Relaxed structures: KScSn2O6

In KScSn2O6, every Sn atom was replaced by Ti or Pb. Each began in the structure of KScSn2O6, and the atoms and the lattice relaxed within its symmetry.

KScSn2O6 (Amm2), unstable to distortion according to a learned potential, relaxed in PBEsol (Quantum ESPRESSO):
{"group": "Amm2", "cell": {"a": 8.066, "b": 5.643, "c": 5.862}, "sites": [["K", "2b", 0.5, 0, 0.9964], ["O", "2a", 0, 0, 0.5432], ["O", "2b", 0.5, 0, 0.4994], ["O", "8f", 0.2099, 0.2289, 0.7828], ["Sc", "2a", 0, 0, 0.8829], ["Sn", "4c", 0.2514, 0, 0.5024]]}

KScSn2O6 (Amm2), unstable to distortion according to a learned potential, relaxed in LDA (CP2K):
{"group": "Amm2", "cell": {"a": 7.932, "b": 5.568, "c": 5.77}, "sites": [["K", "2b", 0.5, 0, 0.9956], ["O", "2a", 0, 0, 0.5442], ["O", "2b", 0.5, 0, 0.4995], ["O", "8f", 0.211, 0.2295, 0.782], ["Sc", "2a", 0, 0, 0.8892], ["Sn", "4c", 0.2516, 0, 0.5006]]}

KScTi2O6 (Amm2), unstable to distortion according to a learned potential, relaxed in PBEsol (Quantum ESPRESSO):
{"group": "Amm2", "cell": {"a": 7.619, "b": 5.404, "c": 5.661}, "sites": [["K", "2b", 0.5, 0, 0.9994], ["O", "2a", 0, 0, 0.5406], ["O", "2b", 0.5, 0, 0.5102], ["O", "8f", 0.2197, 0.2372, 0.7855], ["Sc", "2a", 0, 0, 0.8891], ["Ti", "4c", 0.2517, 0, 0.4881]]}

KScTi2O6 (Amm2), unstable to distortion according to a learned potential, relaxed in LDA (CP2K):
{"group": "Amm2", "cell": {"a": 7.567, "b": 5.349, "c": 5.574}, "sites": [["K", "2b", 0.5, 0, 0.9998], ["O", "2a", 0, 0, 0.5394], ["O", "2b", 0.5, 0, 0.5107], ["O", "8f", 0.2196, 0.2363, 0.7836], ["Sc", "2a", 0, 0, 0.894], ["Ti", "4c", 0.2517, 0, 0.4898]]}

KScPb2O6 (Amm2), unstable to distortion according to a learned potential, relaxed in LDA (CP2K):
{"group": "Amm2", "cell": {"a": 8.252, "b": 5.776, "c": 5.992}, "sites": [["K", "2b", 0.5, 0, 0.9841], ["O", "2a", 0, 0, 0.5532], ["O", "2b", 0.5, 0, 0.4676], ["O", "8f", 0.2039, 0.2201, 0.7938], ["Pb", "4c", 0.251, 0, 0.499], ["Sc", "2a", 0, 0, 0.8797]]}

KScTi2O6 (Amm2), held on the lattice of KScSn2O6, relaxed in PBEsol (Quantum ESPRESSO):
{"group": "Amm2", "cell": {"a": 8.066, "b": 5.643, "c": 5.862}, "sites": [["K", "2b", 0.5, 0, 0.9843], ["O", "2a", 0, 0, 0.5446], ["O", "2b", 0.5, 0, 0.5], ["O", "8f", 0.2179, 0.2397, 0.8004], ["Sc", "2a", 0, 0, 0.8672], ["Ti", "4c", 0.2529, 0, 0.4801]]}

KScTi2O6 (Amm2), held on the lattice of KScSn2O6, relaxed in LDA (CP2K):
{"group": "Amm2", "cell": {"a": 7.932, "b": 5.568, "c": 5.77}, "sites": [["K", "2b", 0.5, 0, 0.9866], ["O", "2a", 0, 0, 0.543], ["O", "2b", 0.5, 0, 0.5022], ["O", "8f", 0.2184, 0.2377, 0.797], ["Sc", "2a", 0, 0, 0.8726], ["Ti", "4c", 0.2525, 0, 0.4827]]}
